Relaxed structures: Nb2Co3Al

Biaxial strain was applied to Nb2Co3Al in the (110) plane. Positive strain is tensile. The atoms and the rest of the lattice relaxed, so that the only stress is the imposed one.

Nb2Co3Al (P4/mmm), +1.5% biaxial strain in the (110) plane, relaxed in r2SCAN (VASP):
{"group": "Cmmm", "cell": {"a": 3.859, "b": 3.985, "c": 10.252}, "sites": [["Al", "2d", 0, 0, 0.5], ["Co", "2b", 0, 0.5, 0], ["Co", "4l", 0, 0.5, 0.3557], ["Nb", "4k", 0, 0, 0.1787]]}

Nb2Co3Al (P4/mmm), +1.5% biaxial strain in the (110) plane, relaxed in PBEsol (GPAW):
{"group": "Cmmm", "cell": {"a": 3.848, "b": 3.976, "c": 10.205}, "sites": [["Al", "2d", 0, 0, 0.5], ["Co", "2b", 0, 0.5, 0], ["Co", "4l", 0, 0.5, 0.3531], ["Nb", "4k", 0, 0, 0.1776]]}

Nb2Co3Al (P4/mmm), +3% biaxial strain in the (110) plane, relaxed in r2SCAN (VASP):
{"group": "Cmmm", "cell": {"a": 3.792, "b": 4.044, "c": 10.404}, "sites": [["Al", "2d", 0, 0, 0.5], ["Co", "2b", 0, 0.5, 0], ["Co", "4l", 0, 0.5, 0.3552], ["Nb", "4k", 0, 0, 0.1784]]}

Nb2Co3Al (P4/mmm), +3% biaxial strain in the (110) plane, relaxed in PBEsol (GPAW):
{"group": "Cmmm", "cell": {"a": 3.778, "b": 4.035, "c": 10.355}, "sites": [["Al", "2d", 0, 0, 0.5], ["Co", "2b", 0, 0.5, 0], ["Co", "4l", 0, 0.5, 0.3524], ["Nb", "4k", 0, 0, 0.1772]]}

Nb2Co3Al (P4/mmm), +4.5% biaxial strain in the (110) plane, relaxed in r2SCAN (VASP):
{"group": "Cmmm", "cell": {"a": 3.725, "b": 4.103, "c": 10.555}, "sites": [["Al", "2d", 0, 0, 0.5], ["Co", "2b", 0, 0.5, 0], ["Co", "4l", 0, 0.5, 0.3544], ["Nb", "4k", 0, 0, 0.178]]}

Nb2Co3Al (P4/mmm), +4.5% biaxial strain in the (110) plane, relaxed in PBEsol (GPAW):
{"group": "Cmmm", "cell": {"a": 3.707, "b": 4.094, "c": 10.506}, "sites": [["Al", "2d", 0, 0, 0.5], ["Co", "2b", 0, 0.5, 0], ["Co", "4l", 0, 0.5, 0.3516], ["Nb", "4k", 0, 0, 0.1767]]}

Nb2Co3Al (P4/mmm), +4.5% biaxial strain in the (110) plane, other dimensions held, relaxed in r2SCAN (VASP):
{"group": "Cmmm", "cell": {"a": 3.927, "b": 4.103, "c": 10.555}, "sites": [["Al", "2d", 0, 0, 0.5], ["Co", "2b", 0, 0.5, 0], ["Co", "4l", 0, 0.5, 0.354], ["Nb", "4k", 0, 0, 0.1783]]}

Nb2Co3Al (P4/mmm), +4.5% biaxial strain in the (110) plane, other dimensions held, relaxed in PBEsol (GPAW):
{"group": "Cmmm", "cell": {"a": 3.918, "b": 4.094, "c": 10.506}, "sites": [["Al", "2d", 0, 0, 0.5], ["Co", "2b", 0, 0.5, 0], ["Co", "4l", 0, 0.5, 0.3507], ["Nb", "4k", 0, 0, 0.1769]]}
